Computed properties of BaCaCu8P4 (C2/m)

BaCaCu8P4 was built from BaCu4P2 (Cmmm) by replacing 50% of the Ba by Ca in an ordered pattern.

Method
Structure relaxed by r2SCAN in the program VASP. Relaxed separately: PBEsol (VASP) and the machine-learned potential PET-OMat-S.

Computing times, on virtual CPUs of a shared Intel Xeon server
Method | k-points | One run
r2SCAN (VASP) | 6×6×4 | not given
r2SCAN (GPAW) | 6×6×4 | 3.9 min on 8 CPUs
PBEsol (VASP) | 6×6×4 | not given
TASK (VASP) | 6×6×4 | not given
PET-OMat-S | n/a | under 1 s on 1 CPU
One run is the wall time to compute the 14-atom cell from scratch, at fixed geometry with those k-points, plus any analysis of its bands, orbitals and charges, which differs between methods.

The formation energy's elemental references include orthorhombic P. The density of states is a broadened average over interpolated bands, and can be 20% or more from the value at the Fermi level itself.

Structure
The crystal is monoclinic (C2/m). Its primitive cell in extended XYZ format, in Å:
14
Lattice="3.9316 0.0039 3.9963 -3.9316 -0.0039 3.9963 1.9588 -7.2874 0" pbc="T T T"
P 1.962 -1.707 2.003
P 1.962 -1.707 5.99
P -0.003 -5.58 5.99
P -0.003 -5.58 2.003
Cu -2.015 -2.765 3.996
Cu 2.003 -2.8 3.996
Cu -0.044 -4.487 3.996
Cu 3.974 -4.522 3.996
Cu 1.963 -4.406 1.975
Cu 1.963 -4.406 6.017
Cu -0.004 -2.881 6.017
Cu -0.004 -2.881 1.975
Ca 0 0 0
Ba 0 0 3.996

Stability
At 0 K, PET-OMat-S finds no imaginary vibration in a supercell of 56 atoms. Its r2SCAN energy of mixing from BaCu4P2 and CaCu4P2 in the Cmmm structure is +30 meV/atom.

Properties
Formation energy (eV/atom): r2SCAN gives −0.442, PBEsol gives −0.412, PET-OMat-S gives −0.391
Volume per atom (Å³): r2SCAN gives 16.36, PBEsol gives 15.76, PET-OMat-S gives 16.56
Bulk modulus (GPa): PET-OMat-S gives 67
Density of states within 0.4 eV of E_F (states/eV per atom): r2SCAN gives 0.34, PBEsol gives 0.35

It has no band gap in r2SCAN, and the states at the Fermi level are mainly Cu d and P p.